Relaxed structures: Hf3TiS5Se3

In Hf3TiS5Se3, one Se atom in 9 (next to 2 Hf and 1 Ti) was replaced by P, Br or Sb. All runs used one cell of 36 atoms, in which the atoms and the lattice relaxed.

Hf3TiS5Se3 (Cm), relaxed in r2SCAN+D3(BJ):
{"group": "Cm", "cell": {"a": 12.55, "b": 7.247, "c": 5.975, "beta": 90.04}, "sites": [["Hf", "2a", 0.4995, 0, 0.9857], ["Hf", "4b", 0.2513, 0.252, 0.99], ["S", "2a", 0.1606, 0, 0.7637], ["S", "2a", 0.1665, 0.5, 0.7514], ["S", "2a", 0.3372, 0.5, 0.2282], ["S", "4b", 0.4193, 0.2574, 0.7592], ["Se", "2a", 0.3335, 0, 0.2624], ["Se", "4b", 0.0808, 0.2433, 0.2567], ["Ti", "2a", 0.4997, 0.5, 0.9966]]}

Hf3TiS5Se3 (Cm), relaxed in r2SCAN+D3(BJ)-ATM:
{"group": "Cm", "cell": {"a": 12.566, "b": 7.255, "c": 6.018, "beta": 90.04}, "sites": [["Hf", "2a", 0.0005, 0.5, 0.0141], ["Hf", "4b", 0.2487, 0.2479, 0.0099], ["S", "2a", 0.1627, 0, 0.7737], ["S", "2a", 0.3335, 0, 0.2467], ["S", "2a", 0.3393, 0.5, 0.2346], ["S", "4b", 0.0807, 0.2427, 0.2389], ["Se", "2a", 0.1664, 0.5, 0.7395], ["Se", "4b", 0.4192, 0.2568, 0.7451], ["Ti", "2a", 0.0002, 0, 0.0036]]}

P substituting for Se (next to 2 Hf and 1 Ti) in Hf3TiS5Se3 (Cm), 1 in 9, relaxed in r2SCAN+D3(BJ):
36
Lattice="6.2587 3.61 -5.9223 -0.0109 -7.2359 -5.9441 -6.2472 3.5908 -5.922" pbc="T T T"
Se 1.001 -1.781 -13.4
Se 1.01 1.734 -13.392
S -2.033 -0.017 -13.232
Hf -0.016 -3.632 -11.78
Hf -3.169 -1.826 -11.834
Hf 3.138 -1.844 -11.808
Ti -0.032 -0.023 -11.825
Hf -3.113 1.761 -11.793
Hf 3.15 1.793 -11.801
Hf 0.001 3.618 -11.756
S -4.227 -3.657 -10.443
S 2.068 -3.63 -10.367
S 5.225 -1.873 -10.412
S -1.026 -1.778 -10.429
S -4.163 -0.02 -10.363
S 2.012 -0.02 -10.448
S -1.002 1.724 -10.414
S 2.097 3.585 -10.362
S -0.999 5.44 -10.397
Se -2.089 -3.635 -7.526
Se 1.014 -1.768 -7.477
Se 4.17 0.004 -7.499
Se 1.015 1.744 -7.455
Se -5.222 1.827 -7.475
Se -2.081 3.594 -7.509
P 0.993 -5.497 -7.395
S -2.025 -0.02 -7.298
S 4.209 3.612 -7.298
Ti 0.029 -7.132 -5.98
Hf 0.014 -3.669 -5.88
Ti -0.011 -0.021 -5.888
Hf -3.111 1.774 -5.87
Hf 3.167 1.826 -5.844
S -1.004 -1.786 -4.5
S 2.008 -0.009 -4.506
S -0.998 1.732 -4.478

P substituting for Se (next to 2 Hf and 1 Ti) in Hf3TiS5Se3 (Cm), 1 in 9, relaxed in rVV10 (doubtful: it relaxed to a cell whose proportions differ from the given one's by over 8%):
36
Lattice="6.3276 3.6504 -5.9292 -0.0106 -7.3174 -5.9508 -6.3148 3.6308 -5.9277" pbc="T T T"
Se 1.012 -1.802 -13.441
Se 1.02 1.75 -13.433
S -2.055 -0.017 -13.262
Hf -0.015 -3.671 -11.784
Hf 3.177 -1.867 -11.815
Hf -3.204 -1.847 -11.849
Ti -0.03 -0.022 -11.831
Hf -3.145 1.777 -11.802
Hf 3.188 1.815 -11.808
Hf 0.001 3.66 -11.758
S -4.273 -3.698 -10.439
S 2.093 -3.672 -10.357
S 5.284 -1.894 -10.405
S -1.039 -1.8 -10.422
S -4.208 -0.022 -10.355
S 2.034 -0.021 -10.443
S -1.012 1.741 -10.406
S 2.121 3.625 -10.352
S -1.009 5.499 -10.387
Se -2.113 -3.674 -7.563
Se 1.025 -1.787 -7.513
Se 4.215 0.004 -7.535
Se -5.279 1.845 -7.509
Se 1.026 1.76 -7.489
Se -2.102 3.633 -7.546
P 1.004 -5.558 -7.425
S -2.049 -0.02 -7.319
S 4.254 3.652 -7.322
Ti 0.035 -7.201 -5.995
Hf 0.015 -3.711 -5.884
Ti -0.009 -0.018 -5.886
Hf -3.144 1.793 -5.87
Hf 3.206 1.847 -5.843
S -1.013 -1.81 -4.486
S 2.029 -0.01 -4.495
S -1.007 1.752 -4.462

P substituting for Se (next to 2 Hf and 1 Ti) in Hf3TiS5Se3 (Cm), 1 in 9, relaxed in r2SCAN+D3(BJ)-ATM:
36
Lattice="6.2663 3.6143 -5.962 -0.0107 -7.2453 -5.9842 -6.2548 3.5953 -5.9616" pbc="T T T"
Se 1.002 -1.784 -13.481
Se 1.011 1.736 -13.472
S -2.036 -0.017 -13.309
Hf -0.016 -3.637 -11.861
Hf -3.172 -1.829 -11.912
Hf 3.143 -1.847 -11.888
Ti -0.031 -0.025 -11.904
Hf -3.116 1.763 -11.871
Hf 3.153 1.795 -11.881
Hf 0.001 3.622 -11.836
S -4.231 -3.662 -10.522
S 5.231 -1.874 -10.492
S -1.026 -1.781 -10.51
S 2.015 -0.02 -10.528
S -1.003 1.726 -10.494
S -1 5.445 -10.476
S 2.071 -3.635 -10.449
S -4.169 -0.02 -10.443
S 2.099 3.589 -10.443
Se -2.091 -3.639 -7.566
Se 1.015 -1.771 -7.517
Se 4.174 0.003 -7.539
Se 1.017 1.746 -7.495
Se -5.228 1.829 -7.515
Se -2.085 3.599 -7.549
P 0.995 -5.504 -7.432
S -2.028 -0.019 -7.336
S 4.214 3.616 -7.336
Ti 0.03 -7.141 -6.02
Hf 0.014 -3.673 -5.919
Ti -0.01 -0.022 -5.928
Hf -3.115 1.777 -5.91
Hf 3.171 1.828 -5.883
S -1.005 -1.788 -4.541
S 2.01 -0.009 -4.546
S -1 1.735 -4.519

Br substituting for Se (next to 2 Hf and 1 Ti) in Hf3TiS5Se3 (Cm), 1 in 9, relaxed in r2SCAN+D3(BJ):
36
Lattice="6.2706 3.6297 -5.9976 -0.0045 -7.2363 -5.9881 -6.2698 3.624 -6.0005" pbc="T T T"
Se 1.022 1.775 -13.557
Se 1.033 -1.755 -13.534
S -2.038 -0.004 -13.353
Ti 0.02 0.02 -11.983
Hf 0.017 -3.609 -11.92
Hf -3.022 -1.776 -11.873
Hf 3.164 -1.81 -11.927
Hf -3.124 1.805 -11.939
Hf 3.135 1.855 -11.942
Hf -0.006 3.586 -11.934
Ti -0.099 7.108 -11.892
S -4.271 -3.586 -10.598
S 5.286 -1.85 -10.574
S 2.024 0.014 -10.58
S -1.014 1.768 -10.551
S 2.09 -3.612 -10.502
S -0.987 -1.75 -10.519
S -4.194 0 -10.513
S 2.079 3.635 -10.504
S -1.033 5.463 -10.526
Br 1.033 -5.436 -7.557
Se -2.075 -3.611 -7.561
Se 4.174 -0.009 -7.582
Se 1.009 1.775 -7.565
Se -2.094 3.644 -7.564
Se 1.005 -1.763 -7.526
Se -5.279 1.866 -7.521
S -2.052 0.022 -7.37
S 4.251 3.609 -7.355
Ti -0.03 0.046 -5.995
Hf 3.113 1.804 -5.962
Hf -0.044 -3.519 -5.867
Hf -3.134 1.817 -5.932
S 2.022 0.008 -4.584
S -1.014 1.769 -4.561
S -1.031 -1.731 -4.527

Br substituting for Se (next to 2 Hf and 1 Ti) in Hf3TiS5Se3 (Cm), 1 in 9, relaxed in rVV10 (doubtful: it relaxed to a cell whose proportions differ from the given one's by over 8%):
36
Lattice="6.339 3.6718 -5.9927 -0.0059 -7.3161 -5.9821 -6.3391 3.665 -5.9971" pbc="T T T"
Se 1.043 -1.772 -13.553
Se 1.033 1.798 -13.579
S -2.062 -0.002 -13.361
Ti 0.025 0.019 -11.976
Hf 0.016 -3.647 -11.898
Hf -3.051 -1.792 -11.86
Hf 3.205 -1.83 -11.91
Hf -3.157 1.825 -11.924
Hf 3.17 1.88 -11.927
Hf -0.008 3.622 -11.918
Ti -0.105 7.178 -11.876
S -4.322 -3.622 -10.573
S 2.043 0.016 -10.554
S 2.112 -3.649 -10.468
S 5.344 -1.867 -10.545
S -0.999 -1.767 -10.486
S -4.242 0.002 -10.483
S -1.027 1.79 -10.52
S 2.1 3.678 -10.472
S -1.046 5.524 -10.494
Br 1.043 -5.495 -7.577
Se -2.1 -3.65 -7.586
Se 4.218 -0.009 -7.606
Se 1.019 1.798 -7.591
Se -2.117 3.685 -7.589
Se 1.014 -1.778 -7.549
Se -5.34 1.888 -7.545
S -2.077 0.025 -7.382
S 4.298 3.649 -7.365
Ti -0.034 0.051 -5.992
Hf 3.144 1.823 -5.952
Hf -0.047 -3.552 -5.854
Hf -3.169 1.84 -5.921
S 2.041 0.008 -4.562
S -1.045 -1.748 -4.499
S -1.027 1.79 -4.536

Br substituting for Se (next to 2 Hf and 1 Ti) in Hf3TiS5Se3 (Cm), 1 in 9, relaxed in r2SCAN+D3(BJ)-ATM:
36
Lattice="6.2781 3.6345 -6.0408 -0.0049 -7.2446 -6.0307 -6.2771 3.6283 -6.0437" pbc="T T T"
Se 1.034 -1.756 -13.62
Se 1.024 1.778 -13.644
S -2.041 -0.004 -13.437
Ti 0.022 0.019 -12.07
Hf 0.017 -3.614 -12.006
Hf -3.025 -1.778 -11.959
Hf 3.169 -1.812 -12.012
Hf -3.127 1.807 -12.024
Hf 3.138 1.858 -12.028
Hf -0.006 3.59 -12.021
Ti -0.098 7.115 -11.977
S -4.277 -3.589 -10.684
S 5.292 -1.85 -10.661
S 2.027 0.015 -10.666
S 2.092 -3.616 -10.588
S -0.989 -1.752 -10.605
S -4.199 0 -10.6
S -1.016 1.772 -10.637
S 2.081 3.64 -10.591
S -1.034 5.47 -10.613
Br 1.035 -5.44 -7.602
Se -2.078 -3.615 -7.603
Se 1.006 -1.764 -7.569
Se 4.178 -0.009 -7.625
Se 1.01 1.779 -7.609
Se -5.286 1.868 -7.564
Se -2.097 3.649 -7.607
S -2.056 0.022 -7.411
S 4.256 3.613 -7.396
Ti -0.029 0.045 -6.038
Hf -3.137 1.819 -5.974
Hf 3.116 1.807 -6.005
Hf -0.045 -3.523 -5.909
S -1.032 -1.733 -4.57
S 2.024 0.008 -4.628
S -1.015 1.773 -4.605

Sb substituting for Se (next to 2 Hf and 1 Ti) in Hf3TiS5Se3 (Cm), 1 in 9, relaxed in r2SCAN+D3(BJ):
36
Lattice="6.2649 3.6157 -6.0539 -0.0009 -7.2168 -6.046 -6.2575 3.6105 -6.0491" pbc="T T T"
Ti -0.004 0.03 -18.036
Se 1.015 -1.739 -13.653
Se 1.016 1.761 -13.645
S -2.049 -0.01 -13.444
Hf 0.001 -3.608 -12.065
Ti -0.019 0.011 -12.059
Hf 3.142 1.823 -12.052
Hf 3.137 -1.811 -12.047
Hf -3.109 1.8 -12.037
Hf 0.005 3.634 -12.017
Hf -3.089 -1.783 -11.927
S 2.026 0.01 -10.682
S -1 1.762 -10.655
S -4.227 -3.622 -10.639
S 2.074 -3.61 -10.636
S -0.968 -1.759 -10.635
S 5.233 -1.847 -10.618
S -4.159 0.027 -10.555
S 2.094 3.616 -10.613
S -1.035 5.445 -10.642
Sb 1.007 -5.485 -7.877
Se -2.05 -3.623 -7.609
Se 1.02 -1.807 -7.585
Se 4.183 -0.005 -7.637
Se 1.01 1.747 -7.625
Se -5.238 1.876 -7.584
Se -2.124 3.64 -7.622
S -2.039 -0.007 -7.428
S 4.241 3.635 -7.422
Ti -0.008 -0.003 -6.033
Hf -3.11 1.785 -5.995
Hf 3.16 1.833 -6.026
Hf -0.01 -3.586 -5.862
S 2.01 0.014 -4.655
S -1.021 -1.722 -4.582
S -0.992 1.757 -4.631

Sb substituting for Se (next to 2 Hf and 1 Ti) in Hf3TiS5Se3 (Cm), 1 in 9, relaxed in rVV10 (doubtful: it relaxed to a cell whose proportions differ from the given one's by over 8%):
36
Lattice="6.3354 3.6544 -6.0492 -0.0074 -7.3038 -6.054 -6.3203 3.6371 -6.0438" pbc="T T T"
Ti -0.004 0.013 -18.008
Se 1.028 -1.772 -13.686
Se 1.028 1.76 -13.672
S -2.073 -0.026 -13.45
Hf -0.001 -3.654 -12.07
Hf 3.165 -1.846 -12.045
Ti -0.017 0.011 -12.049
Hf -3.139 1.802 -12.029
Hf 3.18 1.833 -12.046
Hf 0.007 3.664 -12.004
Hf -3.115 -1.815 -11.902
S 2.049 -0.001 -10.663
S -4.276 -3.683 -10.619
S 2.092 -3.665 -10.62
S 5.291 -1.877 -10.597
S -0.976 -1.801 -10.609
S -1.007 1.766 -10.627
S 2.122 3.642 -10.584
S -1.045 5.484 -10.612
S -4.203 0.012 -10.523
Sb 1.009 -5.581 -7.915
Se 4.229 -0.009 -7.67
Se 1.016 1.756 -7.662
Se -2.062 -3.676 -7.643
Se 1.034 -1.846 -7.617
Se -5.29 1.881 -7.609
Se -2.154 3.684 -7.648
S -2.067 -0.016 -7.448
S 4.285 3.674 -7.434
Ti -0.001 0.008 -6.039
Hf -3.141 1.788 -5.991
Hf 3.202 1.854 -6.03
Hf -0.014 -3.62 -5.848
S -1.036 -1.753 -4.562
S 2.022 0.013 -4.644
S -0.995 1.765 -4.616

Sb substituting for Se (next to 2 Hf and 1 Ti) in Hf3TiS5Se3 (Cm), 1 in 9, relaxed in r2SCAN+D3(BJ)-ATM:
36
Lattice="6.2736 3.6206 -6.1026 0.0001 -7.2252 -6.0929 -6.2654 3.616 -6.0966" pbc="T T T"
Ti -0.003 0.032 -18.18
Se 1.018 -1.74 -13.748
Se 1.018 1.765 -13.741
S -2.05 -0.008 -13.537
Hf 0.003 -3.613 -12.16
Ti -0.018 0.012 -12.153
Hf 3.142 -1.812 -12.142
Hf -3.112 1.804 -12.132
Hf 3.147 1.826 -12.147
Hf 0.006 3.64 -12.114
Hf -3.092 -1.784 -12.022
S 2.03 0.011 -10.778
S -1 1.767 -10.752
S -4.231 -3.623 -10.735
S 2.078 -3.613 -10.732
S -0.967 -1.76 -10.731
S 5.242 -1.847 -10.715
S -4.164 0.028 -10.651
S 2.098 3.622 -10.711
S -1.034 5.453 -10.739
Sb 1.009 -5.491 -7.928
Se -2.053 -3.627 -7.656
Se 4.189 -0.004 -7.684
Se 1.013 1.75 -7.672
Se -2.126 3.645 -7.67
Se 1.022 -1.808 -7.633
Se -5.244 1.88 -7.631
S -2.04 -0.006 -7.472
S 4.246 3.639 -7.468
Ti -0.009 -0.004 -6.078
Hf 3.164 1.835 -6.072
Hf -3.114 1.789 -6.043
Hf -0.009 -3.59 -5.91
S 2.015 0.014 -4.702
S -0.993 1.761 -4.68
S -1.022 -1.724 -4.63
